Relaxed structures: RuNi2Cu

In RuNi2Cu, one Cu atom in 9 was replaced by Zn, Ag or Pt. All runs used one cell of 36 atoms, in which the atoms and the lattice relaxed.

RuNi2Cu (Cm), spin-polarized, relaxed in r2SCAN:
{"group": "Cm", "cell": {"a": 4.44, "b": 2.563, "c": 8.4, "beta": 100.11}, "sites": [["Cu", "2a", 0.2532, 0, 0.76], ["Ni", "2a", 0.0013, 0, 0.0039], ["Ni", "2a", 0.2475, 0.5, 0.2421], ["Ru", "2a", 0.498, 0, 0.494]]}

RuNi2Cu (Cm), spin-polarized, relaxed in PBEsol:
{"group": "Cm", "cell": {"a": 4.425, "b": 2.554, "c": 8.307, "beta": 100.17}, "sites": [["Cu", "2a", 0.253, 0, 0.7596], ["Ni", "2a", 0.0013, 0, 0.0039], ["Ni", "2a", 0.2482, 0.5, 0.244], ["Ru", "2a", 0.4974, 0, 0.4924]]}

Zn substituting for Cu in RuNi2Cu (Cm), 1 in 9, spin-polarized, relaxed in r2SCAN:
36
Lattice="-3.8494 6.6665 -0.0018 -3.8486 -6.666 0 2.568 -1.4826 8.2782" pbc="T T T"
Ni -2.554 -4.436 0.037
Ni -3.848 -2.222 0.031
Ni -1.283 -2.222 0.033
Ni -5.131 0 0.031
Ni -2.565 -0.001 0.031
Ni -0.001 -0.014 0.037
Ni -3.848 2.224 0.033
Ni -1.295 2.229 0.039
Ni -2.568 4.442 0.033
Ni -3.847 -3.704 2.006
Ni -5.131 -1.484 1.999
Ni -2.564 -1.483 2.001
Ni -6.418 0.743 1.998
Ni -3.846 0.742 1.999
Ni -1.281 0.74 2.006
Ni -5.131 2.965 2.003
Ni -2.567 2.963 2.009
Ni -3.85 5.183 2.003
Ru -3.846 -5.186 4.088
Ru -5.131 -2.961 4.09
Ru -2.565 -2.962 4.096
Ru -6.418 -0.743 4.071
Ru -3.844 -0.743 4.07
Ru -1.283 -0.742 4.096
Ru -5.131 1.485 4.071
Ru -2.567 1.48 4.09
Ru -3.849 3.704 4.092
Zn -1.281 -6.667 6.309
Cu -2.57 -4.437 6.29
Cu 0.007 -4.436 6.29
Cu -3.843 -2.231 6.29
Cu -1.281 -2.223 6.293
Cu 1.279 -2.232 6.29
Cu -2.555 -0.001 6.29
Cu -0.008 0 6.29
Cu -1.282 2.221 6.29

Zn substituting for Cu in RuNi2Cu (Cm), 1 in 9, spin-polarized, relaxed in PBEsol:
36
Lattice="-3.8376 6.6441 -0.0028 -3.8351 -6.6427 0 2.5608 -1.4785 8.1876" pbc="T T T"
Ni -2.546 -4.422 0.039
Ni -3.836 -2.214 0.03
Ni -1.277 -2.215 0.035
Ni -5.115 0.001 0.029
Ni -2.557 0 0.03
Ni 0 -0.013 0.039
Ni -3.836 2.217 0.032
Ni -1.29 2.221 0.04
Ni -2.559 4.428 0.032
Ni -3.834 -3.691 1.999
Ni -5.113 -1.478 1.993
Ni -2.554 -1.478 1.994
Ni -6.395 0.74 1.992
Ni -3.833 0.739 1.993
Ni -1.278 0.737 1.999
Ni -5.111 2.958 1.996
Ni -2.56 2.954 2.002
Ni -3.839 5.162 1.996
Ru -3.833 -5.168 4.031
Ru -5.113 -2.951 4.033
Ru -2.556 -2.953 4.033
Ru -6.397 -0.74 4.008
Ru -3.83 -0.741 4.009
Ru -1.278 -0.738 4.033
Ru -5.114 1.482 4.008
Ru -2.558 1.475 4.033
Ru -3.836 3.691 4.038
Zn -1.276 -6.644 6.245
Cu -2.56 -4.421 6.217
Cu 0.007 -4.422 6.219
Cu -3.829 -2.223 6.217
Cu -1.277 -2.215 6.219
Cu 1.276 -2.224 6.219
Cu -2.546 -0.001 6.217
Cu -0.008 -0.001 6.217
Cu -1.277 2.214 6.218

Ag substituting for Cu in RuNi2Cu (Cm), 1 in 9, spin-polarized, relaxed in r2SCAN:
36
Lattice="-3.857 6.6788 -0.0028 -3.8555 -6.678 0 2.574 -1.4861 8.3259" pbc="T T T"
Ni -3.855 -2.234 0.029
Ni -1.284 -2.227 0.033
Ni -5.146 0.003 0.029
Ni -2.563 0.004 0.029
Ni -3.854 2.229 0.039
Ni -2.573 4.449 0.039
Ni -2.519 -4.418 0.079
Ni -0.004 -0.061 0.079
Ni -1.337 2.256 0.084
Ni -3.858 -3.71 2.026
Ni -5.139 -1.492 2
Ni -2.564 -1.488 2
Ni -6.432 0.746 2.006
Ni -3.847 0.744 2
Ni -1.287 0.744 2.026
Ni -5.131 2.983 2.018
Ni -2.575 2.971 2.037
Ni -3.864 5.178 2.018
Ru -6.437 -0.75 4.044
Ru -3.843 -0.749 4.04
Ru -5.14 1.498 4.044
Ru -3.852 -5.196 4.118
Ru -5.14 -2.965 4.122
Ru -2.567 -2.966 4.108
Ru -1.285 -0.746 4.108
Ru -2.572 1.482 4.122
Ru -3.858 3.712 4.126
Cu -2.588 -4.418 6.321
Cu 0.021 -4.42 6.324
Cu -3.833 -2.261 6.321
Cu 1.268 -2.26 6.324
Cu -1.285 -2.226 6.328
Cu -2.529 -0.002 6.321
Cu -0.038 -0.002 6.321
Cu -1.283 2.225 6.326
Ag -1.283 -6.679 6.359

Ag substituting for Cu in RuNi2Cu (Cm), 1 in 9, spin-polarized, relaxed in PBEsol:
36
Lattice="-3.8437 6.6542 -0.004 -3.8409 -6.6526 0 2.5662 -1.4816 8.2299" pbc="T T T"
Ni -3.841 -2.22 0.028
Ni -1.276 -2.22 0.033
Ni -5.124 0.001 0.026
Ni -2.558 0.001 0.028
Ni -3.84 2.225 0.037
Ni -2.567 4.431 0.037
Ni -2.518 -4.407 0.078
Ni -0.003 -0.051 0.078
Ni -1.324 2.243 0.084
Ni -3.841 -3.696 2.018
Ni -5.12 -1.486 1.993
Ni -2.551 -1.484 1.992
Ni -6.407 0.742 1.998
Ni -3.834 0.743 1.993
Ni -1.281 0.74 2.018
Ni -5.112 2.972 2.007
Ni -2.568 2.961 2.028
Ni -3.85 5.159 2.007
Ru -2.557 -2.955 4.045
Ru -6.413 -0.746 3.989
Ru -3.829 -0.746 3.984
Ru -1.28 -0.743 4.045
Ru -5.121 1.492 3.989
Ru -3.837 -5.177 4.061
Ru -5.12 -2.952 4.058
Ru -2.564 1.476 4.058
Ru -3.844 3.698 4.063
Cu -2.576 -4.404 6.247
Cu 0.021 -4.406 6.249
Cu -3.819 -2.25 6.246
Cu 1.266 -2.251 6.249
Cu -2.521 -0.002 6.246
Cu -0.035 -0.003 6.247
Cu -1.278 2.216 6.247
Ag -1.277 -6.655 6.277
Cu -1.279 -2.218 6.25

Pt substituting for Cu in RuNi2Cu (Cm), 1 in 9, spin-polarized, relaxed in r2SCAN:
36
Lattice="-3.8553 6.676 -0.0015 -3.8539 -6.6752 0 2.5715 -1.4846 8.3054" pbc="T T T"
Ni -3.857 -2.213 0.035
Ni -1.283 -2.226 0.036
Ni -5.13 -0.005 0.036
Ni -2.582 -0.004 0.035
Ni -3.854 2.222 0.042
Ni -2.567 4.452 0.042
Ni -2.542 -4.439 0.061
Ni 0.004 -0.03 0.061
Ni -1.314 2.242 0.056
Ni -3.856 -3.705 2.008
Ni -5.138 -1.478 2.016
Ni -2.564 -1.486 2.002
Ni -6.415 0.737 2.019
Ni -3.858 0.739 2.016
Ni -1.288 0.741 2.008
Ni -5.129 2.979 2.012
Ni -2.579 2.972 2.017
Ni -3.86 5.178 2.012
Ru -3.859 -5.189 4.085
Ru -5.138 -2.973 4.085
Ru -2.569 -2.967 4.078
Ru -3.842 -0.749 4.099
Ru -1.284 -0.742 4.078
Ru -5.139 1.497 4.098
Ru -2.564 1.486 4.085
Ru -3.855 3.709 4.101
Ru -2.581 5.927 4.098
Pt -1.283 -6.676 6.324
Cu -2.587 -4.419 6.306
Cu 0.02 -4.422 6.312
Cu -3.836 -2.258 6.306
Cu 1.27 -2.256 6.312
Cu -1.286 -2.224 6.301
Cu -2.532 0.001 6.306
Cu -0.036 0 6.306
Cu -1.283 2.224 6.306

Pt substituting for Cu in RuNi2Cu (Cm), 1 in 9, spin-polarized, relaxed in PBEsol:
36
Lattice="-3.8412 6.6503 -0.0027 -3.8387 -6.6488 0 2.5631 -1.4798 8.2176" pbc="T T T"
Ni -3.841 -2.205 0.034
Ni -1.274 -2.22 0.031
Ni -5.111 -0.004 0.034
Ni -2.57 -0.003 0.034
Ni -3.839 2.221 0.04
Ni -2.564 4.431 0.04
Ni -2.539 -4.423 0.061
Ni 0.002 -0.022 0.061
Ni -1.302 2.229 0.057
Ni -3.838 -3.692 2.006
Ni -5.118 -1.474 2.006
Ni -2.553 -1.481 1.989
Ni -6.394 0.736 2.012
Ni -3.842 0.737 2.006
Ni -1.281 0.737 2.006
Ni -5.111 2.964 2
Ni -2.567 2.96 2.011
Ni -3.843 5.161 2
Ru -3.844 -5.168 4.038
Ru -5.119 -2.96 4.026
Ru -2.556 -2.954 4.018
Ru -6.407 -0.744 4.043
Ru -3.829 -0.745 4.047
Ru -1.279 -0.743 4.018
Ru -5.118 1.488 4.043
Ru -2.555 1.481 4.026
Ru -3.843 3.696 4.051
Cu -2.575 -4.402 6.236
Cu 0.02 -4.406 6.241
Cu -3.821 -2.248 6.236
Cu -1.281 -2.215 6.234
Cu 1.267 -2.247 6.241
Cu -2.522 0 6.236
Cu -0.035 -0.001 6.236
Cu -1.279 2.216 6.236
Pt -1.277 -6.65 6.253
